Relaxed structures: YNbAsO

One point defect at a time was put into YNbAsO: As vacancy; Nb vacancy; Y-on-Nb antisite. The perfect cell has 32 atoms. Its lattice was held, and the atoms relaxed.

YNbAsO (P4/nmm), relaxed in PBEsol:
{"group": "P4/nmm", "origin": 2, "cell": {"a": 3.926, "c": 8.872}, "sites": [["As", "2c", 0.25, 0.25, 0.7989], ["Nb", "2a", 0.25, 0.75, 0], ["O", "2b", 0.25, 0.75, 0.5], ["Y", "2c", 0.25, 0.25, 0.3789]]}

YNbAsO (P4/nmm), relaxed in r2SCAN+rVV10:
{"group": "P4/nmm", "origin": 2, "cell": {"a": 3.946, "c": 8.96}, "sites": [["As", "2c", 0.25, 0.25, 0.8007], ["Nb", "2a", 0.25, 0.75, 0], ["O", "2b", 0.25, 0.75, 0.5], ["Y", "2c", 0.25, 0.25, 0.3798]]}

A neutral As vacancy in YNbAsO (P4/nmm), 32-atom cell, relaxed in r2SCAN:
{"group": "I4mm", "cell": {"a": 7.912, "c": 18.047}, "sites": [["As", "2a", 0, 0, 0.9011], ["As", "4b", 0, 0.5, 0.3996], ["As", "8c", 0.2499, 0.2499, 0.0987], ["Nb", "8d", 0, 0.2445, 0.4993], ["Nb", "8d", 0, 0.2526, 0.9991], ["O", "8d", 0, 0.2481, 0.2534], ["O", "8d", 0, 0.2487, 0.7487], ["Y", "2a", 0, 0, 0.1922], ["Y", "2a", 0, 0, 0.6872], ["Y", "4b", 0, 0.5, 0.1918], ["Y", "8c", 0.2461, 0.2461, 0.8099]]}

A neutral As vacancy in YNbAsO (P4/nmm), 32-atom cell, relaxed in PBEsol:
{"group": "I4mm", "cell": {"a": 7.851, "c": 17.744}, "sites": [["As", "2a", 0, 0, 0.8997], ["As", "4b", 0, 0.5, 0.3984], ["As", "8c", 0.2497, 0.2497, 0.6], ["Nb", "8d", 0, 0.2442, 0.4992], ["Nb", "8d", 0, 0.2525, 0.9994], ["O", "8d", 0, 0.2481, 0.2533], ["O", "8d", 0, 0.2488, 0.7486], ["Y", "2a", 0, 0, 0.1911], ["Y", "2a", 0, 0, 0.6863], ["Y", "4b", 0, 0.5, 0.1908], ["Y", "8c", 0.2461, 0.2461, 0.8106]]}

A neutral As vacancy in YNbAsO (P4/nmm), 32-atom cell, relaxed in r2SCAN+rVV10:
{"group": "I4mm", "cell": {"a": 7.891, "c": 17.921}, "sites": [["As", "2a", 0, 0, 0.9006], ["As", "4b", 0, 0.5, 0.3989], ["As", "8c", 0.25, 0.25, 0.5993], ["Nb", "8d", 0, 0.2444, 0.4991], ["Nb", "8d", 0, 0.2527, 0.9992], ["O", "8d", 0, 0.248, 0.2533], ["O", "8d", 0, 0.2488, 0.7488], ["Y", "2a", 0, 0, 0.1916], ["Y", "2a", 0, 0, 0.6869], ["Y", "4b", 0, 0.5, 0.1914], ["Y", "8c", 0.2463, 0.2463, 0.8103]]}

A neutral Nb vacancy in YNbAsO (P4/nmm), 32-atom cell, relaxed in r2SCAN:
{"group": "I-4m2", "cell": {"a": 7.912, "c": 18.047}, "sites": [["As", "8i", 0, 0.2346, 0.0925], ["As", "8i", 0, 0.2563, 0.597], ["Nb", "2b", 0, 0, 0.5], ["Nb", "4f", 0, 0.5, 0.0097], ["Nb", "8g", 0.25, 0.25, 0], ["O", "2c", 0, 0.5, 0.25], ["O", "2d", 0, 0.5, 0.75], ["O", "4e", 0, 0, 0.2508], ["O", "8h", 0.2484, 0.2516, 0.25], ["Y", "8i", 0, 0.2502, 0.809], ["Y", "8i", 0, 0.2502, 0.3105]]}

A neutral Nb vacancy in YNbAsO (P4/nmm), 32-atom cell, relaxed in PBEsol:
{"group": "I-4m2", "cell": {"a": 7.851, "c": 17.744}, "sites": [["As", "8i", 0, 0.2331, 0.5945], ["As", "8i", 0, 0.2559, 0.0975], ["Nb", "2a", 0, 0, 0], ["Nb", "4f", 0, 0.5, 0.5095], ["Nb", "8g", 0.2475, 0.2475, 0.5], ["O", "2c", 0, 0.5, 0.25], ["O", "2d", 0, 0.5, 0.75], ["O", "4e", 0, 0, 0.2486], ["O", "8h", 0.2483, 0.2517, 0.75], ["Y", "8i", 0, 0.25, 0.3097], ["Y", "8i", 0, 0.2506, 0.8115]]}

A neutral Nb vacancy in YNbAsO (P4/nmm), 32-atom cell, relaxed in r2SCAN+rVV10:
{"group": "I-4m2", "cell": {"a": 7.891, "c": 17.921}, "sites": [["As", "8i", 0, 0.2342, 0.0932], ["As", "8i", 0, 0.256, 0.5975], ["Nb", "2b", 0, 0, 0.5], ["Nb", "4f", 0, 0.5, 0.0097], ["Nb", "8g", 0.2495, 0.2495, 0], ["O", "2c", 0, 0.5, 0.25], ["O", "2d", 0, 0.5, 0.75], ["O", "4e", 0, 0, 0.2509], ["O", "8h", 0.2484, 0.2516, 0.25], ["Y", "8i", 0, 0.2501, 0.8093], ["Y", "8i", 0, 0.2503, 0.3109]]}

A neutral Y-on-Nb antisite in YNbAsO (P4/nmm), 32-atom cell, relaxed in r2SCAN:
{"group": "I-4m2", "cell": {"a": 7.912, "c": 18.047}, "sites": [["As", "8i", 0, 0.2487, 0.1025], ["As", "8i", 0, 0.266, 0.5974], ["Nb", "2a", 0, 0, 0], ["Nb", "4f", 0, 0.5, 0.0033], ["Nb", "8g", 0.2386, 0.2386, 0], ["O", "2c", 0, 0.5, 0.25], ["O", "2d", 0, 0.5, 0.75], ["O", "4e", 0, 0, 0.2529], ["O", "8h", 0.2499, 0.2501, 0.75], ["Y", "2b", 0, 0, 0.5], ["Y", "8i", 0, 0.2488, 0.8091], ["Y", "8i", 0, 0.2516, 0.3096]]}

A neutral Y-on-Nb antisite in YNbAsO (P4/nmm), 32-atom cell, relaxed in PBEsol:
{"group": "I-4m2", "cell": {"a": 7.851, "c": 17.744}, "sites": [["As", "8i", 0, 0.2483, 0.1037], ["As", "8i", 0, 0.2666, 0.5989], ["Nb", "2a", 0, 0, 0], ["Nb", "4f", 0, 0.5, 0.004], ["Nb", "8g", 0.2397, 0.2397, 0], ["O", "2c", 0, 0.5, 0.25], ["O", "2d", 0, 0.5, 0.75], ["O", "4e", 0, 0, 0.2527], ["O", "8h", 0.2499, 0.2501, 0.75], ["Y", "2b", 0, 0, 0.5], ["Y", "8i", 0, 0.2489, 0.8101], ["Y", "8i", 0, 0.2513, 0.3104]]}

A neutral Y-on-Nb antisite in YNbAsO (P4/nmm), 32-atom cell, relaxed in r2SCAN+rVV10:
{"group": "I-4m2", "cell": {"a": 7.891, "c": 17.921}, "sites": [["As", "8i", 0, 0.2488, 0.1031], ["As", "8i", 0, 0.2656, 0.5983], ["Nb", "2a", 0, 0, 0], ["Nb", "4f", 0, 0.5, 0.0031], ["Nb", "8g", 0.239, 0.239, 0], ["O", "2c", 0, 0.5, 0.25], ["O", "2d", 0, 0.5, 0.75], ["O", "4e", 0, 0, 0.2528], ["O", "8h", 0.2499, 0.2501, 0.75], ["Y", "2b", 0, 0, 0.5], ["Y", "8i", 0, 0.2488, 0.8095], ["Y", "8i", 0, 0.2516, 0.3101]]}
